Mg2Zr6Co5Ru3 (Pm)

Mg2Zr6Co5Ru3 was built from MgZr3Ru4 (R-3m) by replacing 62.5% of the Ru by Co in an ordered pattern.

Method
The geometry is from r2SCAN (VASP, 450 eV cutoff) under symmetry constraints. Single-point runs followed with SOGGA (VASP). Values from PBEsol (VASP) and the machine-learned potential MACE-MPA-0 follow a separate relaxation.

Computing times, on virtual CPUs of a shared Intel Xeon server
Method | k-points | One run
r2SCAN (VASP) | 7×4×4 | not given
r2SCAN (GPAW) | 7×4×4 | 64 min on 8 CPUs
PBEsol (VASP) | 7×4×4 | not given
SOGGA (VASP) | 7×4×4 | not given
MACE-MPA-0 | n/a | under 1 s on 1 CPU
PBEsol+DMFT (w2dynamics) | 8×6×6 | not given
One run is the wall time to compute the 16-atom cell from scratch, at fixed geometry with those k-points, plus any analysis of its bands, orbitals and charges, which differs between methods. DMFT's k-points and times are for primitive cells, which can have fewer atoms, and one run covers its bands and all the iterations of its loop.

r2SCAN tends to overstate a metal's moments. SOGGA is a GGA for solids, which keeps the gradient expansion to second order. The density of states is a broadened average over interpolated bands, and can be 20% or more from the value at the Fermi level itself. The spins were started parallel, and another order may lie lower.

Structure
The crystal is monoclinic (Pm). Its primitive cell in POSCAR format:
Mg2Zr6Co5Ru3
1.0
-4.4981 0 0
0 -2.5943 7.3521
0 7.7847 0.0006
Mg Zr Co Ru
2 6 5 3
Direct
0 0.0021 0.0022
0.5 0.0014 0.4989
0.5 0.4976 0.0002
0 0.4979 0.4985
0 0.7687 0.2561
0.5 0.7649 0.7553
0 0.2334 0.7406
0.5 0.232 0.2474
0 0.3804 0.1276
0.5 0.3807 0.6263
0 0.1353 0.3773
0.5 0.8668 0.1217
0 0.8659 0.623
0 0.6189 0.8733
0.5 0.6205 0.3736
0.5 0.1337 0.8779

Properties
Method | Formation energy (eV/atom) | Spin moment per atom (μB) | Volume per atom (Å³) | Density of states within 0.4 eV of E_F (states/eV per atom)
r2SCAN | −0.384 | 0.16 | 16.09 | 0.47
PBEsol | −0.362 | 0.06 | 15.48 | 0.58
MACE-MPA-0 | −0.362 | n/a | 16.10 | n/a
SOGGA | n/a | 0.09 | n/a | 0.57

It has no band gap in r2SCAN. Dynamical mean-field theory (PBEsol+DMFT in w2dynamics; U = 7.3 eV and J = 0.88 eV on Co d; U = 4.7 eV and J = 0.62 eV on Ru d) describes the paramagnet at 600 K. Such results depend on U and J. The paramagnet is a Fermi liquid. It has a mass enhancement of 1.6 and no large unscreened d moment.

Stability
Its r2SCAN energy of mixing from MgZr3Ru4 and MgZr3Co4 in the R-3m structure is +13 meV/atom.